Relaxed structures: Y3Ag3SnSe8

One point defect at a time was put into Y3Ag3SnSe8: Y vacancy; Y-on-Ag antisite. The perfect cell has 30 atoms. Its lattice was held, and the atoms relaxed.

A neutral Y vacancy in Y3Ag3SnSe8 (R-3m), 30-atom cell, relaxed in r2SCAN:
{"group": "C2/m", "cell": {"a": 14.187, "b": 8.191, "c": 13.968, "beta": 109.79}, "sites": [["Ag", "4i", 0.2415, 0, 0.2746], ["Ag", "8j", 0.0027, 0.239, 0.261], ["Se", "4i", 0.1166, 0, 0.3938], ["Se", "4i", 0.1177, 0, 0.8803], ["Se", "4i", 0.1201, 0.5, 0.3787], ["Se", "4i", 0.1261, 0.5, 0.8834], ["Se", "8j", 0.1196, 0.2326, 0.1227], ["Se", "8j", 0.1241, 0.2809, 0.6257], ["Sn", "2a", 0, 0, 0], ["Sn", "2d", 0, 0.5, 0.5], ["Y", "2b", 0, 0.5, 0], ["Y", "4e", 0.25, 0.25, 0], ["Y", "4f", 0.25, 0.25, 0.5]]}

A neutral Y vacancy in Y3Ag3SnSe8 (R-3m), 30-atom cell, relaxed in PBEsol:
{"group": "C2/m", "cell": {"a": 14.065, "b": 8.12, "c": 13.581, "beta": 110.19}, "sites": [["Ag", "4i", 0.2351, 0, 0.2873], ["Ag", "8j", 0.0013, 0.2445, 0.2575], ["Se", "4i", 0.1086, 0, 0.3969], ["Se", "4i", 0.1174, 0, 0.8766], ["Se", "4i", 0.1201, 0.5, 0.3753], ["Se", "4i", 0.1251, 0.5, 0.8799], ["Se", "8j", 0.1213, 0.2337, 0.1261], ["Se", "8j", 0.1255, 0.2785, 0.628], ["Sn", "2a", 0, 0, 0], ["Sn", "2d", 0, 0.5, 0.5], ["Y", "2b", 0, 0.5, 0], ["Y", "4e", 0.25, 0.25, 0], ["Y", "4f", 0.25, 0.25, 0.5]]}

A neutral Y-on-Ag antisite in Y3Ag3SnSe8 (R-3m), 30-atom cell, relaxed in r2SCAN:
{"group": "C2/m", "cell": {"a": 14.187, "b": 8.191, "c": 13.968, "beta": 109.79}, "sites": [["Ag", "2a", 0, 0, 0], ["Ag", "4e", 0.25, 0.25, 0], ["Ag", "4f", 0.25, 0.25, 0.5], ["Se", "4i", 0.1221, 0.5, 0.3728], ["Se", "4i", 0.1248, 0.5, 0.8721], ["Se", "4i", 0.1252, 0, 0.8733], ["Se", "4i", 0.129, 0, 0.3694], ["Se", "8j", 0.1217, 0.2537, 0.6274], ["Se", "8j", 0.1301, 0.2501, 0.1282], ["Sn", "4i", 0.2478, 0, 0.2449], ["Y", "2d", 0, 0.5, 0.5], ["Y", "4i", 0.2479, 0, 0.7498], ["Y", "8j", 0.0006, 0.2469, 0.2429]]}

A neutral Y-on-Ag antisite in Y3Ag3SnSe8 (R-3m), 30-atom cell, relaxed in PBEsol:
{"group": "C2/m", "cell": {"a": 14.065, "b": 8.12, "c": 13.581, "beta": 110.19}, "sites": [["Ag", "2a", 0, 0, 0], ["Ag", "4e", 0.25, 0.25, 0], ["Ag", "4f", 0.25, 0.25, 0.5], ["Se", "4i", 0.123, 0.5, 0.3735], ["Se", "4i", 0.1253, 0.5, 0.8755], ["Se", "4i", 0.1266, 0, 0.8775], ["Se", "4i", 0.1309, 0, 0.3731], ["Se", "8j", 0.121, 0.2507, 0.6263], ["Se", "8j", 0.1288, 0.2497, 0.1241], ["Sn", "4i", 0.2488, 0, 0.2452], ["Y", "2d", 0, 0.5, 0.5], ["Y", "4i", 0.2488, 0, 0.7514], ["Y", "8j", 0.0007, 0.2462, 0.2416]]}
